Relaxed structures: Ca2Ir2O7

In Ca2Ir2O7, one O atom in 28 (next to 2 Ir) was replaced by N or S. All runs used one cell of 44 atoms, in which the atoms and the lattice relaxed.

Ca2Ir2O7 (I41/amd), relaxed in r2SCAN:
{"group": "I4_1/amd", "origin": 2, "cell": {"a": 7.202, "c": 10.187}, "sites": [["Ca", "8d", 0, 0, 0.5], ["Ir", "8c", 0, 0, 0], ["O", "4b", 0, 0.25, 0.375], ["O", "8e", 0, 0.25, 0.0726], ["O", "16g", 0.1975, 0.0525, 0.875]]}

Ca2Ir2O7 (I41/amd), relaxed in PBEsol:
{"group": "I4_1/amd", "origin": 2, "cell": {"a": 7.181, "c": 10.157}, "sites": [["Ca", "8d", 0, 0, 0.5], ["Ir", "8c", 0, 0, 0], ["O", "4b", 0, 0.25, 0.375], ["O", "8e", 0, 0.25, 0.073], ["O", "16g", 0.198, 0.052, 0.875]]}

Ca2Ir2O7 (I41/amd), relaxed in r2SCAN+D3(BJ)-ATM:
{"group": "I4_1/amd", "origin": 2, "cell": {"a": 7.188, "c": 10.167}, "sites": [["Ca", "8d", 0, 0, 0.5], ["Ir", "8c", 0, 0, 0], ["O", "4b", 0, 0.25, 0.375], ["O", "8e", 0, 0.25, 0.0729], ["O", "16g", 0.1979, 0.0521, 0.875]]}

Ca2Ir2O7 (I41/amd), relaxed in HSE12:
{"group": "I4_1/amd", "origin": 2, "cell": {"a": 7.155, "c": 10.12}, "sites": [["Ca", "8d", 0, 0, 0.5], ["Ir", "8c", 0, 0, 0], ["O", "4b", 0, 0.25, 0.375], ["O", "8e", 0, 0.25, 0.072], ["O", "16g", 0.1968, 0.0532, 0.875]]}

Ca2Ir2O7 (I41/amd), relaxed in HSE06:
{"group": "I4_1/amd", "origin": 2, "cell": {"a": 7.173, "c": 10.146}, "sites": [["Ca", "8d", 0, 0, 0.5], ["Ir", "8c", 0, 0, 0], ["O", "4b", 0, 0.25, 0.375], ["O", "8e", 0, 0.25, 0.0722], ["O", "16g", 0.1971, 0.0529, 0.875]]}

N substituting for O (next to 2 Ir) in Ca2Ir2O7 (I41/amd), 1 in 28, relaxed in r2SCAN:
44
Lattice="5.0962 -0.0128 5.0972 5.0962 0.0128 -5.0972 0 10.1944 -0.0256" pbc="T T T"
O 5.089 8.193 -5.104
Ir 6.338 1.322 -3.772
Ca 6.367 6.379 -3.83
O 5.061 0.011 -3.034
O 2.638 2.555 -2.555
N 5.977 2.555 -2.555
O 4.556 7.652 -2.568
O 5.061 5.099 -2.076
Ir 8.916 1.274 -1.269
Ca 1.295 3.809 -1.283
Ir 6.338 3.788 -1.338
Ir 3.812 6.378 -1.299
Ca 8.902 6.365 -1.296
Ca 6.367 8.926 -1.306
Ca 3.728 1.203 -1.196
O 2.529 7.645 -0.564
O 7.668 2.567 -0.491
O 7.085 5.088 -0.058
O 1.988 0.009 0.045
O 8.189 0.012 0.014
O 10.169 2.049 0.008
O 5.073 3.048 -0.021
O 3.092 5.085 -0.026
O 5.089 7.112 -0.031
O 5.115 10.19 -0.006
O 2.571 2.53 0.478
O 7.625 7.647 0.526
Ca 8.824 3.894 1.183
Ca 6.391 1.288 1.271
Ir 3.82 3.823 1.256
Ir 6.347 6.379 1.256
Ca 3.806 8.927 1.258
Ir 8.908 8.914 1.26
O 5.108 5.081 1.985
O 2.583 0.475 2.539
O 4.556 2.542 2.542
O 2.583 4.609 2.545
O 7.616 5.633 2.531
O 2.552 7.639 2.529
O 5.605 7.639 2.529
O 7.616 9.645 2.528
O 5.108 0.004 3.099
Ir 6.347 8.899 3.803
O 5.115 5.089 5.065

N substituting for O (next to 2 Ir) in Ca2Ir2O7 (I41/amd), 1 in 28, relaxed in PBEsol:
44
Lattice="5.0787 -0.01 5.0829 5.0787 0.01 -5.0829 0 10.1664 -0.0201" pbc="T T T"
O 5.071 8.162 -5.086
Ir 6.319 1.311 -3.767
Ca 6.345 6.358 -3.813
O 5.044 0.008 -3.026
O 4.544 7.63 -2.557
O 2.624 2.547 -2.546
N 5.956 2.547 -2.546
O 5.044 5.085 -2.067
Ir 8.884 1.271 -1.266
Ca 1.288 3.797 -1.276
Ir 6.319 3.782 -1.326
Ca 8.875 6.347 -1.29
Ir 3.797 6.359 -1.29
Ca 6.345 8.901 -1.3
Ca 3.717 1.201 -1.195
O 2.519 7.623 -0.555
O 7.644 2.565 -0.483
O 1.987 0.008 0.04
O 8.155 0.01 0.01
O 10.132 2.046 0.009
O 5.053 3.038 -0.019
O 0.019 5.087 -0.027
O 3.076 5.073 -0.02
O 7.066 5.075 -0.05
O 5.071 7.098 -0.027
O 5.098 10.163 -0.003
O 2.565 2.518 0.473
O 7.598 7.627 0.525
Ca 8.795 3.883 1.185
Ca 6.366 1.286 1.266
Ir 3.806 3.812 1.256
Ir 6.326 6.362 1.257
Ca 3.796 8.902 1.26
Ir 8.876 8.89 1.26
O 5.087 5.07 1.989
O 2.577 0.471 2.524
O 4.545 2.537 2.536
O 2.577 4.602 2.549
O 7.59 5.615 2.528
O 2.543 7.62 2.526
O 5.582 7.62 2.526
O 7.59 9.624 2.525
O 5.087 0.004 3.084
Ir 6.326 8.877 3.796

N substituting for O (next to 2 Ir) in Ca2Ir2O7 (I41/amd), 1 in 28, relaxed in r2SCAN+D3(BJ)-ATM:
44
Lattice="5.0855 -0.0125 5.0876 5.0855 0.0125 -5.0876 0 10.1751 -0.025" pbc="T T T"
O 5.078 8.173 -5.094
Ir 6.324 1.318 -3.766
Ca 6.354 6.367 -3.823
O 5.05 0.01 -3.026
O 2.635 2.55 -2.55
N 5.962 2.55 -2.55
O 4.549 7.638 -2.563
O 5.05 5.09 -2.074
Ir 8.897 1.272 -1.267
Ca 1.292 3.801 -1.282
Ir 6.324 3.782 -1.334
Ir 3.803 6.366 -1.296
Ca 8.885 6.353 -1.293
Ca 6.354 8.908 -1.302
Ca 3.723 1.201 -1.195
O 2.523 7.63 -0.558
O 7.651 2.563 -0.488
O 7.072 5.079 -0.057
O 1.987 0.009 0.044
O 8.168 0.012 0.013
O 10.147 2.047 0.008
O 5.062 3.04 -0.02
O 0.02 5.092 -0.032
O 3.082 5.076 -0.025
O 5.078 7.102 -0.031
O 5.105 10.171 -0.005
O 2.565 2.524 0.475
O 7.609 7.633 0.52
Ca 8.809 3.887 1.183
Ca 6.378 1.286 1.269
Ir 3.811 3.816 1.255
Ir 6.334 6.367 1.254
Ca 3.799 8.909 1.255
Ir 8.888 8.897 1.258
O 5.096 5.071 1.986
O 2.576 0.472 2.533
O 4.549 2.538 2.538
O 2.576 4.603 2.542
O 7.6 5.62 2.526
O 2.547 7.625 2.525
O 5.59 7.625 2.525
O 7.6 9.631 2.524
O 5.096 0.004 3.089
Ir 6.334 8.883 3.796

N substituting for O (next to 2 Ir) in Ca2Ir2O7 (I41/amd), 1 in 28, relaxed in HSE12:
44
Lattice="5.0659 -0.0347 5.0734 5.0659 0.0347 -5.0734 0 10.1593 -0.0694" pbc="T T T"
Ir 3.797 8.917 -3.851
Ir 6.281 1.337 -3.745
O 4.952 0.069 -3.02
O 2.657 2.557 -2.554
N 5.935 2.557 -2.554
O 4.526 7.637 -2.589
O 7.559 0.506 -2.441
O 4.952 5.045 -2.088
Ir 6.281 3.777 -1.363
Ir 8.861 1.267 -1.259
Ir 3.797 6.356 -1.326
Ir 1.261 8.886 -1.306
Ca 6.329 8.893 -1.32
Ca 3.673 1.196 -1.165
O 2.648 7.672 -0.586
O 7.605 2.513 -0.529
O 3.086 5.061 -0.117
O 7.046 5.09 -0.121
O 5.173 7.072 -0.097
O 5.095 3.053 0.041
O 0.107 8.167 -0.007
O 1.98 10.148 0.017
O 5.067 10.158 -0.044
O 8.152 0.018 0.082
O 2.539 2.567 0.495
O 7.714 7.567 0.482
Ca 8.739 3.884 1.131
Ir 3.795 3.813 1.225
Ca 1.263 6.346 1.215
Ir 6.327 6.353 1.202
Ca 3.789 8.903 1.242
Ca 6.344 1.277 1.277
O 5.051 5.025 1.928
O 2.493 4.574 2.406
O 4.502 2.522 2.519
O 7.486 5.616 2.498
O 2.542 7.602 2.485
O 5.598 7.602 2.485
O 7.486 9.588 2.471
O 5.051 0.02 3.111
Ca 3.789 6.301 3.727
Ca 6.344 3.768 3.762
O 5.095 1.992 4.998
O 5.067 5.047 5.013

N substituting for O (next to 2 Ir) in Ca2Ir2O7 (I41/amd), 1 in 28, relaxed in HSE06:
44
Lattice="5.0784 -0.0265 5.0822 5.0784 0.0265 -5.0822 0 10.1686 -0.0529" pbc="T T T"
Ir 6.304 1.328 -3.753
Ca 6.342 6.378 -3.848
Ir 3.804 8.916 -3.843
O 4.994 0.051 -3.022
O 2.649 2.555 -2.554
N 5.957 2.555 -2.554
O 4.536 7.64 -2.581
O 7.607 0.498 -2.479
O 4.994 5.06 -2.086
Ir 6.304 3.783 -1.356
Ir 8.889 1.266 -1.262
Ca 1.291 3.805 -1.294
Ir 3.804 6.364 -1.318
Ca 8.866 6.351 -1.32
Ca 6.342 8.901 -1.314
Ca 3.69 1.192 -1.176
O 2.591 7.655 -0.576
O 7.634 2.531 -0.522
O 3.099 5.065 -0.077
O 7.061 5.089 -0.106
O 5.138 7.081 -0.078
O 5.092 3.05 0.018
O 0.06 8.172 -0.002
O 1.983 10.163 0.027
O 5.085 10.165 -0.025
O 8.177 0.02 0.05
O 2.556 2.553 0.495
O 7.67 7.598 0.497
Ca 8.769 3.893 1.15
Ir 3.811 3.818 1.236
Ir 6.335 6.364 1.225
Ca 3.788 8.902 1.24
Ca 6.37 1.28 1.268
O 5.081 5.04 1.938
O 4.515 2.529 2.528
O 2.528 4.586 2.453
O 7.541 5.623 2.512
O 2.542 7.613 2.501
O 5.595 7.613 2.501
O 7.541 9.604 2.491
O 5.081 0.018 3.117
Ir 6.335 8.862 3.778
O 5.092 2.008 5.038
O 5.085 5.062 5.027

S substituting for O (next to 2 Ir) in Ca2Ir2O7 (I41/amd), 1 in 28, relaxed in r2SCAN:
44
Lattice="5.1012 0.068 5.1516 5.1012 -0.068 -5.1516 0 10.3148 0.1358" pbc="T T T"
O 5.091 5.065 -5.028
Ca 6.361 6.384 -3.742
O 5.143 10.183 -3.068
S 5.526 2.545 -2.542
O 2.536 5.695 -2.454
O 4.559 7.702 -2.474
O 7.636 7.702 -2.474
O 5.143 5.221 -1.88
Ca 3.581 1.113 -1.262
Ca 1.251 3.852 -1.186
Ir 3.826 6.443 -1.177
Ca 6.361 9.02 -1.206
Ir 6.465 3.931 -1.148
O 7.752 2.604 -0.456
O 2.516 7.673 -0.471
O 5.091 0.025 -0.056
O 8.199 0.005 -0.014
O 3.098 5.152 0.082
O 7.174 5.318 0.089
O 5.069 7.232 0.117
O 10.17 8.24 0.086
O 2.073 10.155 0.115
O 5.23 3.235 0.194
O 2.651 2.554 0.524
O 7.617 7.799 0.675
Ir 1.364 1.226 1.216
Ca 6.352 1.305 1.254
Ca 8.682 4.044 1.33
Ir 3.851 3.905 1.356
Ir 6.362 6.508 1.395
Ca 3.855 9.023 1.411
Ir 8.927 9.029 1.381
O 5.095 5.211 2.132
O 2.6 0.543 2.563
O 4.563 2.613 2.61
O 7.543 2.613 2.61
O 2.6 4.683 2.656
O 5.608 7.77 2.678
O 7.637 9.778 2.658
O 5.095 10.329 3.223
Ir 3.851 1.32 3.864
Ca 3.855 6.518 3.944
Ir 6.362 9.033 3.96
O 5.23 1.99 5.025

S substituting for O (next to 2 Ir) in Ca2Ir2O7 (I41/amd), 1 in 28, relaxed in PBEsol:
44
Lattice="5.0827 0.0679 5.1367 5.0827 -0.0679 -5.1367 0 10.2835 0.1356" pbc="T T T"
O 5.072 5.05 -5.016
Ca 6.337 6.363 -3.73
O 5.129 10.153 -3.055
S 5.49 2.537 -2.534
O 4.547 7.679 -2.467
O 7.606 7.679 -2.467
O 2.529 5.675 -2.449
O 5.129 5.204 -1.879
Ca 3.567 1.107 -1.256
Ca 1.247 3.839 -1.181
Ir 3.813 6.423 -1.174
Ca 6.337 8.994 -1.203
Ir 6.442 3.922 -1.143
O 7.725 2.596 -0.457
O 2.504 7.647 -0.464
O 5.072 0.024 -0.053
O 8.166 0.007 -0.012
O 3.083 5.134 0.08
O 7.155 5.306 0.086
O 5.048 7.214 0.12
O 10.13 8.211 0.084
O 2.072 10.119 0.118
O 5.219 3.224 0.197
O 2.642 2.546 0.524
O 7.586 7.779 0.668
Ir 1.359 1.22 1.211
Ca 6.33 1.302 1.249
Ca 8.649 4.035 1.324
Ir 3.837 3.892 1.352
Ir 6.339 6.489 1.392
Ca 3.842 8.994 1.409
Ir 8.895 9.003 1.377
O 5.076 5.195 2.131
O 2.586 0.54 2.562
O 4.553 2.605 2.602
O 7.519 2.605 2.602
O 2.586 4.67 2.643
O 5.581 7.747 2.67
O 7.612 9.751 2.653
O 5.076 10.298 3.21
Ir 3.837 1.317 3.852
Ca 3.842 6.499 3.931
Ir 6.339 9.005 3.949
O 5.219 1.985 5.008

S substituting for O (next to 2 Ir) in Ca2Ir2O7 (I41/amd), 1 in 28, relaxed in r2SCAN+D3(BJ)-ATM:
44
Lattice="5.0907 0.0675 5.1408 5.0907 -0.0675 -5.1408 0 10.2934 0.1349" pbc="T T T"
O 5.081 5.054 -5.019
Ca 6.349 6.371 -3.735
O 5.131 10.164 -3.058
S 5.514 2.54 -2.537
O 4.552 7.686 -2.469
O 7.62 7.686 -2.469
O 2.53 5.68 -2.45
O 5.131 5.209 -1.88
Ca 3.576 1.11 -1.26
Ca 1.249 3.845 -1.185
Ir 3.818 6.43 -1.175
Ca 6.349 9.001 -1.203
Ir 6.452 3.924 -1.146
O 7.737 2.599 -0.453
O 2.51 7.657 -0.466
O 5.081 0.025 -0.055
O 8.177 0.005 -0.014
O 3.087 5.141 0.081
O 7.162 5.307 0.087
O 5.059 7.22 0.115
O 10.15 8.22 0.087
O 2.071 10.133 0.115
O 5.219 3.224 0.193
O 2.646 2.547 0.52
O 7.601 7.783 0.668
Ir 1.361 1.223 1.213
Ca 6.34 1.302 1.252
Ca 8.667 4.036 1.327
Ir 3.842 3.897 1.352
Ir 6.349 6.494 1.392
Ca 3.847 9.004 1.407
Ir 8.909 9.011 1.378
O 5.084 5.199 2.13
O 2.595 0.537 2.558
O 4.559 2.607 2.604
O 7.531 2.607 2.604
O 2.595 4.677 2.651
O 5.592 7.754 2.672
O 7.621 9.76 2.652
O 5.084 10.309 3.213
Ir 3.842 1.317 3.856
Ca 3.847 6.504 3.936
Ir 6.349 9.013 3.951
O 5.219 1.99 5.016

S substituting for O (next to 2 Ir) in Ca2Ir2O7 (I41/amd), 1 in 28, relaxed in HSE06:
44
Lattice="5.1 0.0513 5.1207 5.1 -0.0513 -5.1207 0 10.2702 0.1022" pbc="T T T"
O 5.082 5.036 -4.989
Ir 3.842 8.935 -3.769
Ca 6.379 6.357 -3.737
O 5.048 10.218 -3.066
S 5.537 2.542 -2.535
O 4.578 7.677 -2.484
O 5.048 5.136 -1.902
Ca 3.541 1.094 -1.277
Ir 6.448 3.899 -1.158
Ir 3.842 6.419 -1.199
Ca 6.379 8.997 -1.23
O 7.741 2.56 -0.472
O 2.634 7.698 -0.485
O 5.082 0.048 -0.081
O 8.201 0.015 0.025
O 3.101 5.12 0.026
O 7.167 5.297 0.042
O 5.175 7.187 0.047
O 0.075 8.218 0.107
O 2.067 10.109 0.111
O 5.246 3.219 0.242
O 2.641 2.575 0.523
O 7.734 7.708 0.638
Ir 1.348 1.236 1.209
Ca 6.343 1.282 1.267
Ir 3.84 3.876 1.326
Ca 8.641 4.041 1.328
Ir 6.368 6.485 1.354
Ca 3.857 8.989 1.375
O 5.047 5.193 2.089
O 2.583 0.554 2.588
O 4.545 2.593 2.586
O 7.549 2.593 2.586
O 2.583 4.633 2.584
O 2.549 7.728 2.637
O 5.618 7.728 2.637
O 7.568 9.709 2.604
O 7.568 5.748 2.67
O 5.047 10.264 3.185
Ir 3.84 1.31 3.846
Ca 6.343 3.904 3.905
Ca 3.857 6.468 3.899
Ir 6.368 8.972 3.92
O 5.246 1.967 4.93
